Relaxed structures: AuIn2

In AuIn2, every Au atom was replaced by Ni, Cu or Ag. Each began in the structure of AuIn2, and the atoms and the lattice relaxed within its symmetry.

AuIn2 (Fm-3m), relaxed in LDA (GPAW):
{"group": "Fm-3m", "cell": {"a": 6.454}, "sites": [["Au", "4a", 0, 0, 0], ["In", "8c", 0.25, 0.25, 0.25]]}

NiIn2 (Fm-3m), relaxed in LAK (VASP):
{"group": "Fm-3m", "cell": {"a": 6.319}, "sites": [["In", "8c", 0.25, 0.25, 0.25], ["Ni", "4a", 0, 0, 0]]}

NiIn2 (Fm-3m), relaxed in AM05 (SIESTA):
{"group": "Fm-3m", "cell": {"a": 6.134}, "sites": [["In", "8c", 0.25, 0.25, 0.25], ["Ni", "4a", 0, 0, 0]]}

CuIn2 (Fm-3m), relaxed in AM05 (SIESTA):
{"group": "Fm-3m", "cell": {"a": 6.28}, "sites": [["Cu", "4a", 0, 0, 0], ["In", "8c", 0.25, 0.25, 0.25]]}

AgIn2 (Fm-3m), relaxed in AM05 (SIESTA):
{"group": "Fm-3m", "cell": {"a": 6.59}, "sites": [["Ag", "4a", 0, 0, 0], ["In", "8c", 0.25, 0.25, 0.25]]}

CuIn2 (Fm-3m), held on the lattice of AuIn2, relaxed in r2SCAN (VASP):
{"group": "Fm-3m", "cell": {"a": 6.57}, "sites": [["Cu", "4a", 0, 0, 0], ["In", "8c", 0.25, 0.25, 0.25]]}

CuIn2 (Fm-3m), held on the lattice of AuIn2, relaxed in PBEsol (VASP):
{"group": "Fm-3m", "cell": {"a": 6.532}, "sites": [["Cu", "4a", 0, 0, 0], ["In", "8c", 0.25, 0.25, 0.25]]}

CuIn2 (Fm-3m), held on the lattice of AuIn2, relaxed in LDA (GPAW):
{"group": "Fm-3m", "cell": {"a": 6.454}, "sites": [["Cu", "4a", 0, 0, 0], ["In", "8c", 0.25, 0.25, 0.25]]}

CuIn2 (Fm-3m), held on the lattice of AuIn2, relaxed in LAK (VASP):
{"group": "Fm-3m", "cell": {"a": 6.732}, "sites": [["Cu", "4a", 0, 0, 0], ["In", "8c", 0.25, 0.25, 0.25]]}

CuIn2 (Fm-3m), held on the lattice of AuIn2, relaxed in AM05 (SIESTA):
{"group": "Fm-3m", "cell": {"a": 6.544}, "sites": [["Cu", "4a", 0, 0, 0], ["In", "8c", 0.25, 0.25, 0.25]]}
